Crystal record: Be3Zn3S2Se4 (Cm)

This crystal was built from Cd3Zn3S2Se4 (Cm; itself made from CdSe by substitution) by replacing Cd by Be.

Method
We optimised the atoms and lattice with plane-wave r2SCAN in our DFT code, keeping the symmetry. We then ran the hybrid HSE06 (our DFT code) on the result. For comparison we relaxed it with PBEsol (our DFT code) and the machine-learned potential SevenNet-l3i5.

Computing times, on virtual CPUs of a shared Intel Xeon server
Method | k-points | One run
r2SCAN (our DFT code) | 7×7×3 | 2.7 min on 2 CPUs
PBEsol (our DFT code) | 7×7×3 | 2.7 min on 1 CPU
v2-sregTM (VASP) | 7×7×3 | not given
HSE06 (our DFT code) | 4×4×2 | 98 s on 2 CPUs
HSE12s (VASP) | 4×4×2 | not given
SevenNet-l3i5 | n/a | under 1 s on 1 CPU
One run is the wall time to compute the 12-atom cell from scratch, at fixed geometry with those k-points, plus any analysis of its bands, orbitals and charges, which differs between methods.

The formation energy's elemental references include the S8 molecule.

Structure
The crystal is monoclinic (Cm). Its primitive cell in extended XYZ format, in Å:
12
Lattice="0 -3.7391 0 -6.969 1.8696 0.0482 2.4323 0 -8.7098" pbc="T T T"
S -1.338 0 -4.375
S 0.736 -1.87 -6.532
Zn -4.159 0 -7.572
Zn -4.67 0 -2.413
Zn -1.085 0 -2.063
Se -2.735 -1.87 -7.026
Se -3.035 0 -0.612
Se 0.19 -1.87 -1.328
Se -4.501 -1.87 -3.944
Be -0.746 -1.87 -8.063
Be 0.599 0 -5.367
Be -2.412 -1.87 -4.86

Properties
Band gap (eV): r2SCAN gives 2.97, HSE06 gives 3.50, PBEsol gives 2.33
Formation energy (eV/atom): r2SCAN gives −0.916, PBEsol gives −0.766, SevenNet-l3i5 gives −0.776
Volume per atom (Å³): r2SCAN gives 18.88, PBEsol gives 18.51, SevenNet-l3i5 gives 19.37
Mean static permittivity: r2SCAN gives 8.5, PBEsol gives 8.9
Bulk modulus (GPa): PBEsol gives 75, SevenNet-l3i5 gives 71
Harmonic-mean electron mass (m_e): r2SCAN gives 0.243, PBEsol gives 0.213
Harmonic-mean hole mass (m_e): r2SCAN gives 0.50, PBEsol gives 0.45

In r2SCAN the gap is direct; the valence edge is mainly Se p.

Stability
At 0 K, r2SCAN finds no imaginary vibration at the zone centre.